Relaxed structures: Mg3ZrCu4

Films of Mg3ZrCu4 with (10-10) faces were cut to different thicknesses. Each has the bulk's composition, and bare surfaces. Indices refer to the conventional cell of the ordered crystal (R-3m). On the cubic axes of the simpler crystal in which Mg and Zr aren't told apart, (10-10) is of the type {211}. The in-plane lattice was held at the bulk's, and all atoms relaxed.

The (10-10) surface of Mg3ZrCu4 (R-3m), 3.8 Å film, relaxed in r2SCAN:
24
Lattice="21.9936 0 0 0 4.4547 0 0 0 15.5607" pbc="T T F"
Mg 7.119 2.227 6.272
Mg 12.82 2.227 6.316
Mg 1.692 2.227 6.475
Cu 10.144 2.227 6.565
Zr 18.22 2.227 6.712
Cu 4.564 2.227 6.756
Cu 15.563 2.227 6.904
Cu 21.012 2.227 7.069
Mg 9.127 0 7.534
Cu 6.358 0 7.617
Cu 11.805 0 7.599
Zr 3.666 0 7.78
Mg 14.662 0 7.78
Cu 0.973 0 7.944
Cu 17.519 0 7.961
Mg 20.197 0 8.027
Cu 8.313 2.227 8.492
Cu 13.762 2.227 8.656
Cu 2.768 2.227 8.805
Zr 11.105 2.227 8.849
Cu 19.181 2.227 8.996
Mg 5.639 2.227 9.086
Mg 16.505 2.227 9.244
Mg 0.212 2.227 9.289

The (10-10) surface of Mg3ZrCu4 (R-3m), 3.8 Å film, relaxed in PBEsol:
24
Lattice="21.8715 0 0 0 4.4355 0 0 0 15.5607" pbc="T T F"
Mg 7.033 2.218 6.194
Mg 12.593 2.218 6.323
Mg 1.742 2.218 6.434
Cu 9.92 2.218 6.505
Zr 18.26 2.218 6.745
Cu 4.535 2.218 6.768
Cu 15.596 2.218 6.964
Cu 21.014 2.218 7.125
Mg 9.116 0 7.555
Cu 17.177 0 7.596
Cu 6.349 0 7.679
Zr 3.645 0 7.78
Mg 14.581 0 7.78
Cu 0.941 0 7.881
Cu 11.985 0 7.964
Mg 20.046 0 8.006
Cu 8.148 2.218 8.435
Cu 13.566 2.218 8.596
Cu 2.755 2.218 8.792
Zr 10.902 2.218 8.816
Mg 5.549 2.218 9.126
Cu 19.242 2.218 9.056
Mg 16.569 2.218 9.238
Mg 0.257 2.218 9.367

The (10-10) surface of Mg3ZrCu4 (R-3m), 5.1 Å film, relaxed in r2SCAN (doubtful: the cells may differ in a second way, such as a distortion that only some of them made, so their differences needn't come from the stated change):
32
Lattice="21.9936 0 0 0 4.4547 0 0 0 16.8411" pbc="T T F"
Mg 2.003 2.227 6
Mg 12.757 2.227 6.237
Mg 6.991 2.227 6.582
Mg 20.012 0 6.708
Cu 21.417 2.227 6.697
Cu 10.019 2.227 6.765
Cu 0.684 0 6.887
Cu 11.334 0 7.183
Cu 4.475 2.227 7.283
Zr 17.882 2.227 7.349
Mg 8.705 0 7.404
Cu 5.924 0 7.79
Cu 15.211 2.227 7.826
Zr 3.156 0 7.954
Mg 13.819 0 7.998
Cu 16.534 0 8.058
Mg 0.844 2.227 8.844
Cu 20.122 2.227 8.783
Zr 11.506 2.227 8.887
Cu 21.445 0 9.015
Cu 8.738 2.227 9.051
Mg 5.958 2.227 9.437
Zr 18.775 0 9.492
Cu 10.188 0 9.558
Cu 3.328 2.227 9.658
Cu 13.979 2.227 9.954
Cu 4.644 0 10.076
Cu 15.239 0 10.144
Mg 16.644 2.227 10.133
Mg 7.672 0 10.259
Mg 1.905 0 10.605
Mg 12.659 0 10.841

The (10-10) surface of Mg3ZrCu4 (R-3m), 5.1 Å film, relaxed in PBEsol (doubtful: the cells may differ in a second way, such as a distortion that only some of them made, so their differences needn't come from the stated change):
32
Lattice="21.8715 0 0 0 4.4355 0 0 0 16.8411" pbc="T T F"
Mg 1.899 2.218 5.925
Mg 6.974 2.218 6.258
Mg 12.447 2.218 6.302
Mg 19.849 0 6.663
Cu 21.229 2.218 6.782
Cu 0.617 0 6.853
Cu 4.448 2.218 7.089
Cu 9.794 2.218 7.07
Cu 5.766 0 7.365
Cu 11.136 0 7.397
Zr 17.833 2.218 7.372
Mg 8.463 0 7.695
Zr 3.09 0 7.805
Cu 15.163 2.218 7.868
Mg 13.71 0 7.978
Cu 16.455 0 7.957
Mg 0.871 2.218 8.863
Cu 19.998 2.218 8.884
Cu 21.29 0 8.973
Zr 11.491 2.218 9.036
Mg 6.118 2.218 9.146
Cu 3.445 2.218 9.445
Zr 18.619 0 9.469
Cu 8.815 2.218 9.476
Cu 4.787 0 9.771
Cu 10.133 0 9.752
Cu 13.964 2.218 9.989
Cu 15.224 0 10.059
Mg 16.604 2.218 10.178
Mg 2.134 0 10.539
Mg 7.607 0 10.583
Mg 12.682 0 10.916

The (10-10) surface of Mg3ZrCu4 (R-3m), 6.4 Å film, relaxed in r2SCAN:
40
Lattice="21.9936 0 0 0 4.4547 0 0 0 18.1215" pbc="T T F"
Mg 1.784 2.227 6.426
Cu 4.531 2.227 6.646
Mg 7.24 2.227 6.567
Mg 12.869 2.227 6.578
Zr 18.282 2.227 6.612
Cu 10.157 2.227 6.683
Cu 21.043 2.227 6.739
Cu 15.601 2.227 6.849
Cu 0.858 0 7.725
Cu 6.279 0 7.711
Mg 9.065 0 7.736
Cu 11.758 0 7.716
Cu 17.361 0 7.726
Mg 20.165 0 7.724
Zr 3.59 0 7.783
Mg 14.663 0 7.81
Mg 5.487 2.227 8.982
Cu 8.229 2.227 9.038
Cu 19.298 2.227 9.026
Mg 0 2.227 9.061
Cu 2.695 2.227 9.095
Zr 10.997 2.227 9.061
Cu 13.764 2.227 9.084
Mg 16.506 2.227 9.14
Mg 7.331 0 10.312
Zr 18.404 0 10.339
Mg 1.828 0 10.398
Cu 4.633 0 10.396
Cu 10.236 0 10.406
Mg 12.929 0 10.386
Cu 15.714 0 10.411
Cu 21.136 0 10.396
Cu 6.392 2.227 11.273
Cu 0.951 2.227 11.383
Cu 11.837 2.227 11.439
Zr 3.712 2.227 11.51
Mg 9.125 2.227 11.544
Cu 17.463 2.227 11.475
Mg 14.754 2.227 11.555
Mg 20.209 2.227 11.696

The (10-10) surface of Mg3ZrCu4 (R-3m), 6.4 Å film, relaxed in PBEsol:
40
Lattice="21.8715 0 0 0 4.4355 0 0 0 18.1215" pbc="T T F"
Mg 1.789 2.218 6.406
Mg 7.2 2.218 6.534
Mg 12.788 2.218 6.58
Cu 4.503 2.218 6.658
Cu 10.088 2.218 6.693
Zr 18.192 2.218 6.65
Cu 20.941 2.218 6.738
Cu 15.524 2.218 6.856
Cu 0.849 0 7.704
Cu 6.233 0 7.685
Mg 9.017 0 7.719
Cu 11.697 0 7.738
Cu 17.244 0 7.725
Mg 20.045 0 7.73
Zr 3.563 0 7.801
Mg 14.568 0 7.825
Mg 5.456 2.218 8.974
Cu 8.188 2.218 9.022
Mg 0 2.218 9.061
Cu 2.671 2.218 9.071
Zr 10.936 2.218 9.061
Cu 13.683 2.218 9.1
Mg 16.415 2.218 9.147
Cu 19.201 2.218 9.05
Mg 7.304 0 10.296
Zr 18.308 0 10.32
Mg 1.827 0 10.392
Cu 4.627 0 10.397
Cu 10.175 0 10.383
Mg 12.854 0 10.402
Cu 15.638 0 10.437
Cu 21.022 0 10.417
Cu 6.347 2.218 11.266
Cu 0.931 2.218 11.383
Cu 11.784 2.218 11.428
Zr 3.679 2.218 11.471
Mg 9.083 2.218 11.541
Cu 17.369 2.218 11.463
Mg 14.671 2.218 11.588
Mg 20.082 2.218 11.716
